Monoclinic Pd10ZnAg from first principles

Pd10ZnAg was derived from Pd5Zn (C2/m) by replacing 50% of the Zn by Ag in an ordered pattern.

How was it computed?
We optimised the atoms and lattice with plane-wave r2SCAN, keeping the symmetry. For comparison we relaxed it with the hybrid HSE06 and PBEsol.

Computing times, on virtual CPUs of a shared AMD EPYC server
Method | k-points | One run
r2SCAN | 7×6×6 | 2.9 min on 1 CPU
PBEsol | 7×6×6 | 1.8 min on 1 CPU
r2SCAN+SOC | 7×6×6 | 2.5 min on 4 CPUs
HSE06 | 7×6×6 | 2.4 min on 12 CPUs
HISS | 7×6×6 | 2 min on 12 CPUs
One run is the wall time to compute the 12-atom cell from scratch, at fixed geometry with those k-points, plus any analysis of its bands, orbitals and charges, which differs between methods.

HSE06 tends to make a metal's bands too wide and its moments too large, so a GGA is often nearer to measurement. The density of states is a broadened average over interpolated bands, and can be 20% or more from the value at the Fermi level itself.

Where are the atoms?
The crystal is monoclinic (C2/m). Its primitive cell in extended XYZ format, in Å:
12
Lattice="-4.8069 0 0.0158 0.7602 -4.1371 4.5119 0.7602 4.1371 4.5119" pbc="T T T"
Ag -3.225 0 2.268
Zn -0.061 0 6.772
Pd 1.47 0 8.997
Pd -1.593 0 4.547
Pd -1.651 2.762 4.482
Pd -4.039 -1.375 4.566
Pd -1.651 -2.762 4.482
Pd -4.039 1.375 4.566
Pd -2.465 1.343 6.78
Pd -0.822 1.414 2.26
Pd -2.465 -1.343 6.78
Pd -0.822 -1.414 2.26

What does the calculation predict?
Formation energy (eV/atom): r2SCAN gives −0.128, HSE06 gives −0.178, PBEsol gives −0.114
Volume per atom (Å³): r2SCAN gives 14.96, HSE06 gives 15.05, PBEsol gives 14.59
Bulk modulus (GPa): r2SCAN gives 172, PBEsol gives 189
Density of states within 0.4 eV of E_F (states/eV per atom): r2SCAN gives 1.21, HSE06 gives 0.85, PBEsol gives 1.26

It has no band gap in r2SCAN, and the states at the Fermi level are mainly Pd d. It has none in HSE06 or HISS either.

What is known of its stability?
At 0 K, PBEsol finds no imaginary vibration at the zone centre. Its r2SCAN energy of mixing from Pd5Zn and Pd5Ag in the C2/m structure is −3 meV/atom.